Relaxed structures: RuGeSi

Films of RuGeSi with (001) faces were cut to different thicknesses. Each has the bulk's composition, and bare surfaces. The in-plane lattice was held at the bulk's, and all atoms relaxed.

RuGeSi (P4/nmm), relaxed in r2SCAN+SOC:
{"group": "P4/nmm", "origin": 2, "cell": {"a": 4.117, "c": 5.361}, "sites": [["Ge", "2c", 0.25, 0.25, 0.7016], ["Ru", "2a", 0.25, 0.75, 0], ["Si", "2c", 0.25, 0.25, 0.2556]]}

The (001) surface of RuGeSi (P4/nmm), 5.4 Å film, relaxed in r2SCAN:
6
Lattice="4.117 0 0 0 4.117 0 0 0 16.2095" pbc="T T F"
Ge 0 2.058 6.161
Si 2.058 0 6.939
Ru 0 0 8.105
Ru 2.058 2.058 8.105
Si 0 2.058 9.271
Ge 2.058 0 10.049

The (001) surface of RuGeSi (P4/nmm), 5.4 Å film, relaxed in PBEsol:
6
Lattice="4.0961 0 0 0 4.0961 0 0 0 16.2095" pbc="T T F"
Ge 0 2.048 6.166
Si 2.048 0 6.924
Ru 0 0 8.105
Ru 2.048 2.048 8.105
Si 0 2.048 9.285
Ge 2.048 0 10.044

The (001) surface of RuGeSi (P4/nmm), 5.4 Å film, relaxed in r2SCAN+SOC:
6
Lattice="4.1171 0 0 0 4.1171 0 0 0 16.2095" pbc="T T F"
Ge 0 2.059 6.162
Si 2.059 0 6.938
Ru 0 0 8.105
Ru 2.059 2.059 8.105
Si 0 2.059 9.272
Ge 2.059 0 10.048

The (001) surface of RuGeSi (P4/nmm), 10.7 Å film, relaxed in r2SCAN+SOC:
12
Lattice="4.1171 0 0 0 4.1171 0 0 0 21.5744" pbc="T T F"
Ge 0 2.059 6.231
Si 2.059 0 6.83
Ru 0 0 8.194
Ru 2.059 2.059 8.194
Si 0 2.059 9.446
Ge 2.059 0 9.727
Ge 0 2.059 11.848
Si 2.059 0 12.128
Ru 0 0 13.381
Ru 2.059 2.059 13.381
Si 0 2.059 14.744
Ge 2.059 0 15.343

The (001) surface of RuGeSi (P4/nmm), 16.1 Å film, relaxed in r2SCAN:
18
Lattice="4.117 0 0 0 4.117 0 0 0 26.9393" pbc="T T F"
Ge 0 2.058 6.239
Si 2.058 0 6.817
Ru 0 0 8.201
Ru 2.058 2.058 8.201
Si 0 2.058 9.447
Ge 2.058 0 9.722
Ge 0 2.058 11.863
Si 2.058 0 12.101
Ru 0 0 13.47
Ru 2.058 2.058 13.47
Si 0 2.058 14.838
Ge 2.058 0 15.076
Ge 0 2.058 17.218
Si 2.058 0 17.492
Ru 0 0 18.739
Ru 2.058 2.058 18.739
Si 0 2.058 20.122
Ge 2.058 0 20.7

The (001) surface of RuGeSi (P4/nmm), 16.1 Å film, relaxed in PBEsol:
18
Lattice="4.0961 0 0 0 4.0961 0 0 0 26.9393" pbc="T T F"
Ge 0 2.048 6.247
Si 2.048 0 6.804
Ru 0 0 8.191
Ru 2.048 2.048 8.191
Si 0 2.048 9.446
Ge 2.048 0 9.725
Ge 0 2.048 11.857
Si 2.048 0 12.101
Ru 0 0 13.47
Ru 2.048 2.048 13.47
Si 0 2.048 14.838
Ge 2.048 0 15.082
Ge 0 2.048 17.214
Si 2.048 0 17.494
Ru 0 0 18.748
Ru 2.048 2.048 18.748
Si 0 2.048 20.135
Ge 2.048 0 20.692

The (001) surface of RuGeSi (P4/nmm), 16.1 Å film, relaxed in r2SCAN+SOC:
18
Lattice="4.1171 0 0 0 4.1171 0 0 0 26.9393" pbc="T T F"
Ge 0 2.059 6.24
Si 2.059 0 6.817
Ru 0 0 8.201
Ru 2.059 2.059 8.201
Si 0 2.059 9.447
Ge 2.059 0 9.722
Ge 0 2.059 11.864
Si 2.059 0 12.101
Ru 0 0 13.47
Ru 2.059 2.059 13.47
Si 0 2.059 14.838
Ge 2.059 0 15.076
Ge 0 2.059 17.218
Si 2.059 0 17.492
Ru 0 0 18.738
Ru 2.059 2.059 18.738
Si 0 2.059 20.122
Ge 2.059 0 20.699

The (001) surface of RuGeSi (P4/nmm), 21.5 Å film, relaxed in r2SCAN:
24
Lattice="4.117 0 0 0 4.117 0 0 0 32.3042" pbc="T T F"
Ge 0 2.058 6.245
Si 2.058 0 6.824
Ru 0 0 8.208
Ru 2.058 2.058 8.208
Si 0 2.058 9.454
Ge 2.058 0 9.728
Ge 0 2.058 11.869
Si 2.058 0 12.103
Ru 0 0 13.473
Ru 2.058 2.058 13.473
Si 0 2.058 14.84
Ge 2.058 0 15.073
Ge 0 2.058 17.231
Si 2.058 0 17.464
Ru 0 0 18.831
Ru 2.058 2.058 18.831
Si 0 2.058 20.201
Ge 2.058 0 20.435
Ge 0 2.058 22.576
Si 2.058 0 22.85
Ru 0 0 24.096
Ru 2.058 2.058 24.096
Si 0 2.058 25.48
Ge 2.058 0 26.059

The (001) surface of RuGeSi (P4/nmm), 21.5 Å film, relaxed in PBEsol:
24
Lattice="4.0961 0 0 0 4.0961 0 0 0 32.3042" pbc="T T F"
Ge 0 2.048 6.247
Si 2.048 0 6.808
Ru 0 0 8.193
Ru 2.048 2.048 8.193
Si 0 2.048 9.448
Ge 2.048 0 9.727
Ge 0 2.048 11.86
Si 2.048 0 12.1
Ru 0 0 13.469
Ru 2.048 2.048 13.469
Si 0 2.048 14.838
Ge 2.048 0 15.077
Ge 0 2.048 17.228
Si 2.048 0 17.466
Ru 0 0 18.835
Ru 2.048 2.048 18.835
Si 0 2.048 20.204
Ge 2.048 0 20.445
Ge 0 2.048 22.577
Si 2.048 0 22.856
Ru 0 0 24.111
Ru 2.048 2.048 24.111
Si 0 2.048 25.496
Ge 2.048 0 26.057

The (001) surface of RuGeSi (P4/nmm), 21.5 Å film, relaxed in r2SCAN+SOC:
24
Lattice="4.1171 0 0 0 4.1171 0 0 0 32.3042" pbc="T T F"
Ge 0 2.059 6.245
Si 2.059 0 6.824
Ru 0 0 8.208
Ru 2.059 2.059 8.208
Si 0 2.059 9.454
Ge 2.059 0 9.728
Ge 0 2.059 11.869
Si 2.059 0 12.103
Ru 0 0 13.473
Ru 2.059 2.059 13.473
Si 0 2.059 14.84
Ge 2.059 0 15.073
Ge 0 2.059 17.231
Si 2.059 0 17.464
Ru 0 0 18.831
Ru 2.059 2.059 18.831
Si 0 2.059 20.201
Ge 2.059 0 20.435
Ge 0 2.059 22.576
Si 2.059 0 22.85
Ru 0 0 24.096
Ru 2.059 2.059 24.096
Si 0 2.059 25.48
Ge 2.059 0 26.059
